Relaxed structures: TaRu2RhAl2

One point defect at a time was put into TaRu2RhAl2: Al vacancy (next to 5 Al, 4 Rh, 4 Ru and 1 Ta); Ta vacancy (8-fold site). The perfect cell has 48 atoms. Its lattice was held, and the atoms relaxed.

TaRu2RhAl2 (P4mm), relaxed in r2SCAN:
{"group": "P4mm", "cell": {"a": 3.025, "c": 18.557}, "sites": [["Al", "1a", 0, 0, 0.3482], ["Al", "1a", 0, 0, 0.503], ["Al", "1a", 0, 0, 0.6581], ["Al", "1a", 0, 0, 0.994], ["Rh", "1b", 0.5, 0.5, 0.0736], ["Rh", "1b", 0.5, 0.5, 0.2627], ["Ru", "1b", 0.5, 0.5, 0.4228], ["Ru", "1b", 0.5, 0.5, 0.5831], ["Ru", "1b", 0.5, 0.5, 0.7445], ["Ru", "1b", 0.5, 0.5, 0.9127], ["Ta", "1a", 0, 0, 0.1709], ["Ta", "1a", 0, 0, 0.8265]]}

TaRu2RhAl2 (P4mm), relaxed in PBEsol:
{"group": "P4mm", "cell": {"a": 3.011, "c": 18.53}, "sites": [["Al", "1a", 0, 0, 0.3472], ["Al", "1a", 0, 0, 0.503], ["Al", "1a", 0, 0, 0.6588], ["Al", "1a", 0, 0, 0.9941], ["Rh", "1b", 0.5, 0.5, 0.0734], ["Rh", "1b", 0.5, 0.5, 0.2629], ["Ru", "1b", 0.5, 0.5, 0.423], ["Ru", "1b", 0.5, 0.5, 0.5832], ["Ru", "1b", 0.5, 0.5, 0.7443], ["Ru", "1b", 0.5, 0.5, 0.9128], ["Ta", "1a", 0, 0, 0.1704], ["Ta", "1a", 0, 0, 0.8268]]}

A neutral Al vacancy (next to 5 Al, 4 Rh, 4 Ru and 1 Ta) in TaRu2RhAl2 (P4mm), 48-atom cell, relaxed in r2SCAN:
{"group": "I4mm", "cell": {"a": 6.05, "c": 37.114}, "sites": [["Al", "2a", 0, 0, 0.002], ["Al", "2a", 0, 0, 0.1716], ["Al", "2a", 0, 0, 0.2487], ["Al", "2a", 0, 0, 0.502], ["Al", "2a", 0, 0, 0.6711], ["Al", "2a", 0, 0, 0.7513], ["Al", "2a", 0, 0, 0.8255], ["Al", "4b", 0, 0.5, 0.0021], ["Al", "4b", 0, 0.5, 0.1713], ["Al", "4b", 0, 0.5, 0.2493], ["Al", "4b", 0, 0.5, 0.327], ["Rh", "8c", 0.2482, 0.2482, 0.3691], ["Rh", "8c", 0.2496, 0.2496, 0.9618], ["Ru", "8c", 0.2423, 0.2423, 0.2901], ["Ru", "8c", 0.2481, 0.2481, 0.7093], ["Ru", "8c", 0.2498, 0.2498, 0.1278], ["Ru", "8c", 0.25, 0.25, 0.0432], ["Ta", "2a", 0, 0, 0.0864], ["Ta", "2a", 0, 0, 0.4133], ["Ta", "2a", 0, 0, 0.5865], ["Ta", "2a", 0, 0, 0.9116], ["Ta", "4b", 0, 0.5, 0.0864], ["Ta", "4b", 0, 0.5, 0.4133]]}

A neutral Al vacancy (next to 5 Al, 4 Rh, 4 Ru and 1 Ta) in TaRu2RhAl2 (P4mm), 48-atom cell, relaxed in PBEsol:
{"group": "I4mm", "cell": {"a": 6.023, "c": 37.061}, "sites": [["Al", "2a", 0, 0, 0.002], ["Al", "2a", 0, 0, 0.1713], ["Al", "2a", 0, 0, 0.2486], ["Al", "2a", 0, 0, 0.5019], ["Al", "2a", 0, 0, 0.6708], ["Al", "2a", 0, 0, 0.7515], ["Al", "2a", 0, 0, 0.826], ["Al", "4b", 0, 0.5, 0.002], ["Al", "4b", 0, 0.5, 0.171], ["Al", "4b", 0, 0.5, 0.2494], ["Al", "4b", 0, 0.5, 0.3275], ["Rh", "8c", 0.2476, 0.2476, 0.3688], ["Rh", "8c", 0.2495, 0.2495, 0.9618], ["Ru", "8c", 0.2416, 0.2416, 0.2902], ["Ru", "8c", 0.2479, 0.2479, 0.7094], ["Ru", "8c", 0.2497, 0.2497, 0.128], ["Ru", "8c", 0.25, 0.25, 0.5431], ["Ta", "2a", 0, 0, 0.0863], ["Ta", "2a", 0, 0, 0.4133], ["Ta", "2a", 0, 0, 0.5863], ["Ta", "2a", 0, 0, 0.9117], ["Ta", "4b", 0, 0.5, 0.0863], ["Ta", "4b", 0, 0.5, 0.4134]]}

A neutral Ta vacancy (8-fold site) in TaRu2RhAl2 (P4mm), 48-atom cell, relaxed in r2SCAN:
{"group": "I4mm", "cell": {"a": 6.05, "c": 37.114}, "sites": [["Al", "2a", 0, 0, 0.0049], ["Al", "2a", 0, 0, 0.1698], ["Al", "2a", 0, 0, 0.2478], ["Al", "2a", 0, 0, 0.3263], ["Al", "2a", 0, 0, 0.506], ["Al", "2a", 0, 0, 0.6675], ["Al", "2a", 0, 0, 0.7483], ["Al", "2a", 0, 0, 0.8262], ["Al", "4b", 0, 0.5, 0.0045], ["Al", "4b", 0, 0.5, 0.1693], ["Al", "4b", 0, 0.5, 0.2481], ["Al", "4b", 0, 0.5, 0.3262], ["Rh", "8c", 0.2495, 0.2495, 0.4629], ["Rh", "8c", 0.2498, 0.2498, 0.8692], ["Ru", "8c", 0.2451, 0.2451, 0.1273], ["Ru", "8c", 0.2482, 0.2482, 0.7079], ["Ru", "8c", 0.2482, 0.2482, 0.0436], ["Ru", "8c", 0.2497, 0.2497, 0.2886], ["Ta", "2a", 0, 0, 0.4155], ["Ta", "2a", 0, 0, 0.587], ["Ta", "2a", 0, 0, 0.9157], ["Ta", "4b", 0, 0.5, 0.0861], ["Ta", "4b", 0, 0.5, 0.4159]]}

A neutral Ta vacancy (8-fold site) in TaRu2RhAl2 (P4mm), 48-atom cell, relaxed in PBEsol:
{"group": "I4mm", "cell": {"a": 6.023, "c": 37.061}, "sites": [["Al", "2a", 0, 0, 0.0046], ["Al", "2a", 0, 0, 0.1696], ["Al", "2a", 0, 0, 0.2477], ["Al", "2a", 0, 0, 0.3266], ["Al", "2a", 0, 0, 0.5059], ["Al", "2a", 0, 0, 0.6671], ["Al", "2a", 0, 0, 0.7483], ["Al", "2a", 0, 0, 0.8266], ["Al", "4b", 0, 0.5, 0.0044], ["Al", "4b", 0, 0.5, 0.1689], ["Al", "4b", 0, 0.5, 0.248], ["Al", "4b", 0, 0.5, 0.3266], ["Rh", "8c", 0.2494, 0.2494, 0.4633], ["Rh", "8c", 0.2498, 0.2498, 0.8691], ["Ru", "8c", 0.2445, 0.2445, 0.1272], ["Ru", "8c", 0.2473, 0.2473, 0.0439], ["Ru", "8c", 0.248, 0.248, 0.7077], ["Ru", "8c", 0.2497, 0.2497, 0.2884], ["Ta", "2a", 0, 0, 0.4157], ["Ta", "2a", 0, 0, 0.5869], ["Ta", "2a", 0, 0, 0.9158], ["Ta", "4b", 0, 0.5, 0.0861], ["Ta", "4b", 0, 0.5, 0.416]]}
